ZnOsPd6 (P4/mmm)

This crystal was derived from MgFePd6 (P4/mmm) by replacing Mg by Zn, then replacing Fe by Os.

How was it computed?
Structure relaxed by r2SCAN in the program VASP. Also run on that structure: the hybrid HSE06 (VASP). Relaxed separately: PBEsol (VASP) and the machine-learned potential MACE-MPA-0.

Computing times, on virtual CPUs of a shared AMD EPYC server
Method | k-points | One run
r2SCAN (VASP) | 10×10×5 | not given
r2SCAN (GPAW) | 10×10×5 | 11 min on 8 CPUs
PBEsol (VASP) | 10×10×5 | not given
SCAN (VASP) | 10×10×5 | not given
HSE06 (VASP) | 8×8×4 | not given
HSE03 (VASP) | 8×8×4 | not given
MACE-MPA-0 | n/a | under 1 s on 1 CPU
PBEsol+DMFT (w2dynamics) | 10×10×6 | not given
One run is the wall time to compute the 8-atom cell from scratch, at fixed geometry with those k-points, plus any analysis of its bands, orbitals and charges, which differs between methods. HSE06 (VASP) takes its exact exchange from every second k-point along each axis. HSE03 (VASP) takes its exact exchange from every second k-point along each axis. DMFT's k-points and times are for primitive cells, which can have fewer atoms, and one run covers its bands and all the iterations of its loop.

HSE06 tends to make a metal's bands too wide and its moments too large, so a GGA is often nearer to measurement. The density of states is a broadened average over interpolated bands, and can be 20% or more from the value at the Fermi level itself.

Where are the atoms?
data_ZnOsPd6
_symmetry_space_group_name_H-M 'P4/mmm'
_symmetry_Int_Tables_number 123
_cell_length_a 3.875
_cell_length_b 3.875
_cell_length_c 7.791
_cell_angle_alpha 90
_cell_angle_beta 90
_cell_angle_gamma 90
loop_
_atom_site_label
_atom_site_fract_x
_atom_site_fract_y
_atom_site_fract_z
Zn1 0 0 0
Os1 0 0 0.5
Pd1 0.5 0.5 0
Pd2 0.5 0.5 0.5
Pd3 0 0.5 0.2551

What does the calculation predict?
Method | Formation energy (eV/atom) | Volume per atom (Å³) | Bulk modulus (GPa) | Density of states at E_F (states/eV per atom)
r2SCAN | −0.027 | 14.62 | n/a | 0.90
HSE06 | n/a | n/a | n/a | 0.40
PBEsol | −0.040 | 14.27 | n/a | 0.99
MACE-MPA-0 | −0.038 | 15.02 | 175 | n/a

It has no band gap in r2SCAN, and the states at the Fermi level are mainly Pd d and Os d. It has none in HSE06 or HSE03 either. Dynamical mean-field theory (PBEsol+DMFT in w2dynamics; U = 5.1 eV and J = 0.7 eV on Pd d) describes the paramagnet at 600 K. Such results depend on U and J. The paramagnet is a Fermi liquid. It has a mass enhancement of 1.0 and no large unscreened d moment.

What is known of its stability?
At 0 K, MACE-MPA-0 finds no imaginary vibration in a supercell of 32 atoms.